Relaxed structures: C10H4N4S4

Hydrostatic pressure was applied to C10H4N4S4. The atoms and the lattice relaxed at each pressure.

C10H4N4S4 (P21/c), relaxed in HSE06+D3 (VASP):
{"group": "P2_1/c", "cell": {"a": 5.851, "b": 5.843, "c": 17.644, "beta": 101.1}, "sites": [["C", "4e", 0.0888, 0.1959, 0.8138], ["C", "4e", 0.2989, 0.2369, 0.7932], ["C", "4e", 0.302, 0.5155, 0.8772], ["C", "4e", 0.3849, 0.7099, 0.9249], ["C", "4e", 0.3918, 0.5211, 0.5094], ["H", "4e", 0.0348, 0.5619, 0.7064], ["H", "4e", 0.3724, 0.1367, 0.7521], ["N", "4e", 0.2665, 0.695, 0.4727], ["N", "4e", 0.4183, 0.0811, 0.3291], ["S", "4e", 0.0394, 0.1107, 0.3803], ["S", "4e", 0.344, 0.1726, 0.0773]]}

C10H4N4S4 (P21/c), relaxed in rVV10 (our DFT code):
{"group": "P2_1/c", "cell": {"a": 5.745, "b": 5.807, "c": 17.11, "beta": 101.23}, "sites": [["C", "4e", 0.0754, 0.1709, 0.8136], ["C", "4e", 0.2931, 0.2072, 0.7931], ["C", "4e", 0.2973, 0.0005, 0.377], ["C", "4e", 0.3809, 0.6991, 0.9243], ["C", "4e", 0.3882, 0.5201, 0.5095], ["H", "4e", 0.0523, 0.5351, 0.7063], ["H", "4e", 0.3692, 0.1005, 0.752], ["N", "4e", 0.2592, 0.6981, 0.4729], ["N", "4e", 0.4173, 0.1065, 0.3287], ["S", "4e", 0.0219, 0.1248, 0.3807], ["S", "4e", 0.3359, 0.1832, 0.0786]]}

C10H4N4S4 (P21/c), relaxed in r2SCAN+rVV10 (our DFT code):
{"group": "P2_1/c", "cell": {"a": 5.801, "b": 5.754, "c": 17.087, "beta": 102.0}, "sites": [["C", "4e", 0.0774, 0.1697, 0.8136], ["C", "4e", 0.2918, 0.2061, 0.7937], ["C", "4e", 0.2981, 0.0022, 0.3774], ["C", "4e", 0.3819, 0.6981, 0.9249], ["C", "4e", 0.3906, 0.521, 0.5096], ["H", "4e", 0.0492, 0.5336, 0.7066], ["H", "4e", 0.3655, 0.0992, 0.7526], ["N", "4e", 0.2634, 0.7001, 0.4733], ["N", "4e", 0.4152, 0.108, 0.3295], ["S", "4e", 0.0276, 0.1257, 0.3804], ["S", "4e", 0.342, 0.1824, 0.0784]]}

C10H4N4S4 (P21/c), at 2 GPa, relaxed in HSE06+D3 (VASP):
{"group": "P2_1/c", "cell": {"a": 5.595, "b": 5.727, "c": 16.554, "beta": 101.19}, "sites": [["C", "4e", 0.0689, 0.1636, 0.8135], ["C", "4e", 0.2918, 0.1952, 0.7928], ["C", "4e", 0.2936, 0.0059, 0.3761], ["C", "4e", 0.3797, 0.6977, 0.9236], ["C", "4e", 0.3861, 0.5183, 0.5097], ["H", "4e", 0.0617, 0.5267, 0.7059], ["H", "4e", 0.3703, 0.0837, 0.752], ["N", "4e", 0.2545, 0.6977, 0.4724], ["N", "4e", 0.4177, 0.1163, 0.3282], ["S", "4e", 0.0166, 0.1265, 0.3797], ["S", "4e", 0.3359, 0.1876, 0.0791]]}

C10H4N4S4 (P21/c), at 2 GPa, relaxed in rVV10 (our DFT code):
{"group": "P2_1/c", "cell": {"a": 5.575, "b": 5.681, "c": 16.412, "beta": 101.19}, "sites": [["C", "4e", 0.0626, 0.1453, 0.8129], ["C", "4e", 0.2894, 0.1751, 0.7926], ["C", "4e", 0.2934, 0.0177, 0.3762], ["C", "4e", 0.379, 0.6889, 0.9233], ["C", "4e", 0.3844, 0.519, 0.5097], ["H", "4e", 0.0702, 0.5068, 0.7064], ["H", "4e", 0.3689, 0.0601, 0.7517], ["N", "4e", 0.252, 0.7021, 0.4727], ["N", "4e", 0.4187, 0.1336, 0.328], ["S", "4e", 0.0078, 0.1382, 0.3798], ["S", "4e", 0.3296, 0.1931, 0.0799]]}

C10H4N4S4 (P21/c), at 2 GPa, relaxed in r2SCAN+D3(BJ) (our DFT code):
{"group": "P2_1/c", "cell": {"a": 5.602, "b": 5.636, "c": 16.413, "beta": 101.67}, "sites": [["C", "4e", 0.0652, 0.1456, 0.8127], ["C", "4e", 0.2892, 0.1763, 0.7924], ["C", "4e", 0.2941, 0.0181, 0.3763], ["C", "4e", 0.38, 0.6887, 0.9237], ["C", "4e", 0.3861, 0.5199, 0.5099], ["H", "4e", 0.0664, 0.5072, 0.7071], ["H", "4e", 0.3668, 0.0624, 0.7515], ["N", "4e", 0.2555, 0.7037, 0.473], ["N", "4e", 0.4171, 0.1327, 0.3282], ["S", "4e", 0.013, 0.1393, 0.3795], ["S", "4e", 0.334, 0.1915, 0.0798]]}

C10H4N4S4 (P21/c), at 2 GPa, relaxed in r2SCAN+rVV10 (our DFT code):
{"group": "P2_1/c", "cell": {"a": 5.594, "b": 5.627, "c": 16.353, "beta": 101.75}, "sites": [["C", "4e", 0.0643, 0.1436, 0.8128], ["C", "4e", 0.289, 0.1737, 0.7928], ["C", "4e", 0.2944, 0.0198, 0.3765], ["C", "4e", 0.3801, 0.6878, 0.9238], ["C", "4e", 0.386, 0.5199, 0.5099], ["H", "4e", 0.0679, 0.5049, 0.707], ["H", "4e", 0.3667, 0.0587, 0.7518], ["N", "4e", 0.2551, 0.7041, 0.4731], ["N", "4e", 0.4177, 0.1353, 0.3285], ["S", "4e", 0.0125, 0.1401, 0.3796], ["S", "4e", 0.3336, 0.1926, 0.0797]]}

C10H4N4S4 (P21/c), at 4 GPa, relaxed in HSE06+D3 (VASP):
{"group": "P2_1/c", "cell": {"a": 5.475, "b": 5.621, "c": 16.069, "beta": 101.1}, "sites": [["C", "4e", 0.0597, 0.1442, 0.8128], ["C", "4e", 0.2892, 0.1709, 0.7923], ["C", "4e", 0.2914, 0.0196, 0.3756], ["C", "4e", 0.3788, 0.6895, 0.923], ["C", "4e", 0.3831, 0.5172, 0.5097], ["H", "4e", 0.0753, 0.506, 0.7066], ["H", "4e", 0.3697, 0.0538, 0.7515], ["N", "4e", 0.2492, 0.7007, 0.4721], ["N", "4e", 0.4192, 0.1372, 0.3277], ["S", "4e", 0.0069, 0.1373, 0.379], ["S", "4e", 0.3306, 0.1958, 0.0796]]}

C10H4N4S4 (P21/c), at 4 GPa, relaxed in rVV10 (our DFT code):
{"group": "P2_1/c", "cell": {"a": 5.476, "b": 5.614, "c": 15.997, "beta": 101.29}, "sites": [["C", "4e", 0.0563, 0.1321, 0.8121], ["C", "4e", 0.2883, 0.1581, 0.7919], ["C", "4e", 0.2921, 0.0272, 0.3756], ["C", "4e", 0.3785, 0.6832, 0.9228], ["C", "4e", 0.3823, 0.5184, 0.5098], ["H", "4e", 0.0797, 0.0072, 0.2072], ["H", "4e", 0.3695, 0.0392, 0.751], ["N", "4e", 0.2482, 0.7046, 0.4725], ["N", "4e", 0.4206, 0.1483, 0.3275], ["S", "4e", 0.0013, 0.1462, 0.3794], ["S", "4e", 0.3256, 0.1983, 0.0807]]}

C10H4N4S4 (P21/c), at 4 GPa, relaxed in r2SCAN+D3(BJ) (our DFT code):
{"group": "P2_1/c", "cell": {"a": 5.486, "b": 5.563, "c": 15.969, "beta": 101.5}, "sites": [["C", "4e", 0.058, 0.1315, 0.812], ["C", "4e", 0.2882, 0.158, 0.792], ["C", "4e", 0.2925, 0.028, 0.3758], ["C", "4e", 0.3794, 0.6827, 0.9231], ["C", "4e", 0.3832, 0.5189, 0.5099], ["H", "4e", 0.0771, 0.008, 0.2075], ["H", "4e", 0.3683, 0.0393, 0.7511], ["N", "4e", 0.2505, 0.7056, 0.4727], ["N", "4e", 0.4194, 0.1486, 0.3278], ["S", "4e", 0.0049, 0.1468, 0.3791], ["S", "4e", 0.3286, 0.1981, 0.0804]]}

C10H4N4S4 (P21/c), at 4 GPa, relaxed in r2SCAN+rVV10 (our DFT code):
{"group": "P2_1/c", "cell": {"a": 5.483, "b": 5.557, "c": 15.92, "beta": 101.63}, "sites": [["C", "4e", 0.0574, 0.1296, 0.8121], ["C", "4e", 0.2881, 0.1557, 0.7923], ["C", "4e", 0.2928, 0.0296, 0.376], ["C", "4e", 0.3793, 0.682, 0.9232], ["C", "4e", 0.3832, 0.5189, 0.5099], ["H", "4e", 0.078, 0.0103, 0.2074], ["H", "4e", 0.3683, 0.0361, 0.7515], ["N", "4e", 0.2502, 0.7059, 0.4727], ["N", "4e", 0.42, 0.1507, 0.3281], ["S", "4e", 0.0046, 0.1477, 0.3791], ["S", "4e", 0.3286, 0.1989, 0.0804]]}

C10H4N4S4 (P21/c), at 6 GPa, relaxed in HSE06+D3 (VASP):
{"group": "P2_1/c", "cell": {"a": 5.391, "b": 5.566, "c": 15.677, "beta": 101.07}, "sites": [["C", "4e", 0.0534, 0.1329, 0.8122], ["C", "4e", 0.288, 0.1555, 0.792], ["C", "4e", 0.2905, 0.0282, 0.3753], ["C", "4e", 0.3786, 0.6844, 0.9226], ["C", "4e", 0.3809, 0.5164, 0.5098], ["H", "4e", 0.0847, 0.0057, 0.2071], ["H", "4e", 0.3702, 0.0345, 0.7512], ["N", "4e", 0.2454, 0.7023, 0.4718], ["N", "4e", 0.4212, 0.151, 0.3276], ["S", "4e", 0.0006, 0.1431, 0.3785], ["S", "4e", 0.3264, 0.2014, 0.0801]]}

C10H4N4S4 (P21/c), at 6 GPa, relaxed in rVV10 (our DFT code):
{"group": "P2_1/c", "cell": {"a": 5.402, "b": 5.566, "c": 15.66, "beta": 101.17}, "sites": [["C", "4e", 0.051, 0.1231, 0.8118], ["C", "4e", 0.2874, 0.1452, 0.7919], ["C", "4e", 0.2915, 0.0343, 0.3755], ["C", "4e", 0.3782, 0.6792, 0.9223], ["C", "4e", 0.3802, 0.5174, 0.5098], ["H", "4e", 0.0879, 0.0164, 0.2074], ["H", "4e", 0.3704, 0.0224, 0.7513], ["N", "4e", 0.2445, 0.7052, 0.4721], ["N", "4e", 0.4226, 0.1601, 0.3276], ["S", "4e", 0.0043, 0.65, 0.121], ["S", "4e", 0.3219, 0.2035, 0.081]]}

C10H4N4S4 (P21/c), at 6 GPa, relaxed in r2SCAN+D3(BJ) (our DFT code):
{"group": "P2_1/c", "cell": {"a": 5.406, "b": 5.512, "c": 15.647, "beta": 101.4}, "sites": [["C", "4e", 0.0527, 0.1218, 0.8114], ["C", "4e", 0.2875, 0.1447, 0.7917], ["C", "4e", 0.2919, 0.0354, 0.3754], ["C", "4e", 0.3794, 0.6783, 0.9227], ["C", "4e", 0.3811, 0.5181, 0.5099], ["H", "4e", 0.0852, 0.0182, 0.208], ["H", "4e", 0.3694, 0.0225, 0.751], ["N", "4e", 0.2471, 0.7069, 0.4724], ["N", "4e", 0.4215, 0.1605, 0.3276], ["S", "4e", 0.0005, 0.6519, 0.1213], ["S", "4e", 0.3245, 0.2028, 0.0808]]}

C10H4N4S4 (P21/c), at 6 GPa, relaxed in r2SCAN+rVV10 (our DFT code):
{"group": "P2_1/c", "cell": {"a": 5.406, "b": 5.509, "c": 15.588, "beta": 101.49}, "sites": [["C", "4e", 0.0525, 0.1204, 0.8115], ["C", "4e", 0.2876, 0.1427, 0.792], ["C", "4e", 0.2925, 0.0368, 0.3757], ["C", "4e", 0.3795, 0.6778, 0.9228], ["C", "4e", 0.3811, 0.518, 0.5098], ["H", "4e", 0.0857, 0.0198, 0.208], ["H", "4e", 0.3695, 0.0194, 0.7513], ["N", "4e", 0.2468, 0.7071, 0.4724], ["N", "4e", 0.4224, 0.1626, 0.328], ["S", "4e", 0.0004, 0.6522, 0.1213], ["S", "4e", 0.3245, 0.2039, 0.0807]]}
